Crystal record: Mn2Tl2O5 (Cmc21)

The starting structure is that of Ca2Tl2O5 (Cmc21), with Ca replaced by Mn.

VASP relaxed the atoms and the lattice in PBE+U, with PBE PAW potentials (O, Mn_pv, Tl_d), a 520 eV cutoff, Gaussian smearing of 0.05 eV, U = 3.9 eV on Mn d and 7×7×2 k-points along the computed cell's own vectors. r2SCAN was run once at that geometry, with no U, from the same starting spins. The spins are collinear and spin–orbit coupling is left out, so no moment has an orbital part. An atom's moment is the part within a sphere round it, so the atoms' moments needn't add up to the cell's. In a test, such moments on V to Ni lay typically 0.2 to 0.4 μB from measured ordered moments. In a test, a search of spin orders like the one below ended with antiparallel spins for three in four known antiferromagnets, and with parallel ones for seven in eight ferromagnets.

Computing times, on virtual CPUs of a shared Intel Xeon server
Method | k-points | Work | Runs | Total CPU time
PBE+U (VASP) | 7×7×2 | 1 cell of 18 atoms, relaxed | 7 | 5.1 h
r2SCAN (VASP) | 7×7×2 | 1 cell of 18 atoms, fixed geometry | 1 | 83 min
A total includes any relaxation, mostly from another method's geometry, and further runs for band edges, spin states, other properties or references, whose cells and meshes can differ.

A machine-learned potential finds that the relaxed structure, once disturbed, distorts and gains about 34 meV per atom or more. In a metal, r2SCAN tends to overstate moments. The PBE+U formation energy is against the pure elements, each relaxed by the same method but with no U on Mn. It includes the fitted corrections of Wang et al. (2021) that the Materials Project uses: −0.687 eV for each O and −1.668 eV for each Mn. In a test on known compounds, such values lay typically 0.05 eV per atom from measured enthalpies, and over 0.18 in one case of ten. It doesn't show whether the crystal is stable against other compounds.

The crystal is orthorhombic, Cmc21 (No. 36), with a = 3.234 Å, b = 10.945 Å, c = 13.497 Å. These and the sites are of the conventional cell, and the computed one has 18 atoms.

Element | Site | Position | Spin moment in PBE+U (μB) | Spin moment in r2SCAN (μB)
O | 4a | 0, 0.6541, 0.2438 | 0.02 | 0.03
O | 4a | 0, 0.4171, 0.3530 | 0.00 | 0.00
O | 4a | 0, 0.4100, 0.1509 | −0.02 | −0.03
O | 4a | 0, 0.1441, 0.4619 | 0.00 | −0.01
O | 4a | 0, 0.1535, 0.0444 | 0.00 | −0.01
Mn | 4a | 0, 0.0187, 0.2431 | 4.62 | 4.52
Mn | 4a | 0, 0.2303, 0.6162 | −4.58 | −4.45
Tl | 4a | 0, 0.5046, 0.0065 | −0.02 | −0.02
Tl | 4a | 0, 0.2365, 0.8801 | 0.01 | 0.01

Net spin moment of the 18-atom cell: PBE+U gives 0.06 μB, r2SCAN gives 0.09 μB
Formation energy: PBE+U gives −1.401 eV/atom
Volume: PBE+U gives 13.27 Å³ per atom

In PBE+U the state given has antiparallel spins that cancel, and no gap or one of under 0.1 eV. Its spins started with sizes of 5 μB on Mn. The crystal was first relaxed from a start with parallel spins, and two other patterns of signs were then tried at that geometry. The lower lay 16 meV per atom of Mn below the first state, so it was relaxed in its turn and is the one given. The first had parallel spins, with a net moment of 19.94 μB for this cell. An order that wasn't tried may lie lower. The relaxation kept the symmetry of the atoms and their starting spins. Any distortions of under 0.02 Å were then averaged out.